Relaxed structures: TaNbC2

One point defect at a time was put into TaNbC2: C vacancy (next to 6 Nb); Nb vacancy; N interstitial. The perfect cell has 32 atoms. Its lattice was held, and the atoms relaxed.

TaNbC2 (R-3m), relaxed in PBE (VASP):
{"group": "R-3m", "cell": {"a": 3.169, "c": 31.041}, "sites": [["C", "3a", 0, 0, 0], ["C", "3b", 0, 0, 0.5], ["C", "6c", 0, 0, 0.2504], ["Nb", "6c", 0, 0, 0.125], ["Ta", "6c", 0, 0, 0.3753]]}

A neutral C vacancy (next to 6 Nb) in TaNbC2 (R-3m), 32-atom cell, relaxed in PBE (VASP):
{"group": "R-3m", "cell": {"a": 6.337, "c": 31.041}, "sites": [["C", "3b", 0, 0, 0.5], ["C", "6c", 0, 0, 0.2504], ["C", "9d", 0, 0.5, 0.5], ["C", "9e", 0, 0.5, 0], ["C", "18h", 0.0007, 0.5003, 0.7501], ["Nb", "6c", 0, 0, 0.374], ["Nb", "18h", 0.0109, 0.5054, 0.3765], ["Ta", "6c", 0, 0, 0.1243], ["Ta", "18h", 0.0012, 0.5006, 0.1241]]}

A neutral Nb vacancy in TaNbC2 (R-3m), 32-atom cell, relaxed in PBE (VASP):
{"group": "R3m", "cell": {"a": 6.337, "c": 31.041}, "sites": [["C", "3a", 0, 0, 0.25], ["C", "3a", 0, 0, 0.5004], ["C", "3a", 0, 0, 0.7499], ["C", "3a", 0, 0, 0.9998], ["C", "9b", 0.0019, 0.5009, 0.9998], ["C", "9b", 0.0064, 0.5032, 0.2512], ["C", "9b", 0.1672, 0.3344, 0.0831], ["C", "9b", 0.1695, 0.3389, 0.8329], ["Nb", "3a", 0, 0, 0.1228], ["Nb", "9b", 0.0015, 0.5007, 0.8746], ["Nb", "9b", 0.1699, 0.3398, 0.4603], ["Ta", "3a", 0, 0, 0.3756], ["Ta", "3a", 0, 0, 0.6264], ["Ta", "9b", 0.0005, 0.5002, 0.3752], ["Ta", "9b", 0.0062, 0.5031, 0.623]]}

A neutral N interstitial in TaNbC2 (R-3m), 32-atom cell, relaxed in PBE (VASP):
33
Lattice="6.3375 0 0 -3.1687 -5.4884 0 3.1687 1.8295 -10.3471" pbc="T T T"
Ta 3.163 -1.85 -9.071
Ta 6.33 -1.85 -9.071
Ta 4.747 0.895 -9.103
Ta 7.915 0.896 -9.071
C 4.744 -2.765 -7.892
C 1.577 -2.722 -7.84
C 3.125 -0.042 -7.841
C 6.367 -0.042 -7.84
Nb -0.144 -3.599 -6.55
Nb 4.746 -1.094 -6.55
Nb 3.294 -3.603 -6.546
Nb 1.578 -0.935 -6.466
N 4.741 0.892 -6.172
C -0.001 -1.846 -5.165
C 3.159 -1.845 -5.165
C 1.58 0.89 -5.165
C 1.585 -4.589 -4.869
Nb 4.748 -2.763 -3.898
Nb 1.579 -2.691 -3.775
Nb 3.102 -0.055 -3.773
Nb 6.395 -0.055 -3.775
C -0.016 -3.672 -2.556
C 3.174 -3.672 -2.556
C 4.748 -0.946 -2.556
C 1.58 -0.934 -2.509
Ta -1.59 -4.598 -1.314
Ta 1.578 -4.593 -1.281
Ta -0.002 -1.847 -1.314
Ta 3.159 -1.846 -1.314
C -1.591 -2.764 -0.016
C 1.578 -2.761 -0.012
C -0.004 -0.021 -0.012
C 3.16 -0.021 -0.012
